Crystal record: Mg3Zn4CdS2Se2Te4 (P1)

This crystal was modelled from Zn4SSeTe2 (I-4; itself made from ZnSe by substitution) by making a 2 + 2 superlattice of Zn and Cd (001) planes, then replacing 75% of the Cd by Mg in an ordered pattern.

Structure relaxed by HSE06 in the program VASP. Relaxed separately: r2SCAN (VASP).

Computing times, on virtual CPUs of a shared Intel Xeon server
Method | k-points | One run
HSE06 (VASP) | 2×2×1 | 7.2 min on 2 CPUs
r2SCAN (VASP) | 4×4×2 | 3.2 min on 8 CPUs
MN15 (VASP) | 3×3×1 | 2.6 min on 16 CPUs
One run is the wall time to compute the 16-atom cell from scratch, at fixed geometry with those k-points, plus any analysis of its bands, orbitals and charges, which differs between methods. Semilocal runs correct the energies, forces and stresses of HSE06 (VASP) for a coarse k-mesh, and a single run's time leaves them out.

Spin-orbit coupling is left out of the properties listed below, though the crystal holds Te. The formation energy's elemental references include the S8 molecule. The HSE06 k-mesh is coarse, which can put its gap about 0.1 eV off.

The crystal is triclinic, P1 (No. 1), with a = 5.990 Å, b = 5.990 Å, c = 12.038 Å, α = 90.0°, β = 90.1°, γ = 90.0°. Its sites are S (0.000, 0.499, 0.7642), (0.505, 0.996, 0.2331); Mg (0.212, 0.739, 0.6362), (0.787, 0.257, 0.6365), (0.740, 0.789, 0.3649); Zn (0.721, 0.240, 0.1197), (0.281, 0.756, 0.1200), (0.243, 0.279, 0.8780), (0.757, 0.720, 0.8781); Cd (0.258, 0.222, 0.3672); Se (0.500, 0.499, 0.9990), (0.994, 0.994, 0.5035); Te (0.001, 0.999, 0.9989), (0.507, 0.507, 0.5037), (0.499, 0.999, 0.7611), (0.995, 0.504, 0.2359).

At 0 K, the machine-learned potential MACE-MPA-0+D3(BJ) finds no imaginary vibration in a supercell of 64 atoms.

Method | Band gap (eV) | Formation energy (eV/atom) | Volume per atom (Å³)
HSE06 | 2.49 | −0.904 | 27.00
r2SCAN | 2.09 | −0.910 | 26.80

In HSE06 the gap is direct in this ordered cell. MN15 typically makes a semiconductor's gap 1.1 eV too wide. The hybrid MN15 in the program VASP disagrees on the band gap, giving 3.47 eV. vdW-DF2 typically makes a semiconductor's gap 1.0 eV too narrow. VdW-DF2 in the program VASP disagrees on the band gap, giving 1.37 eV.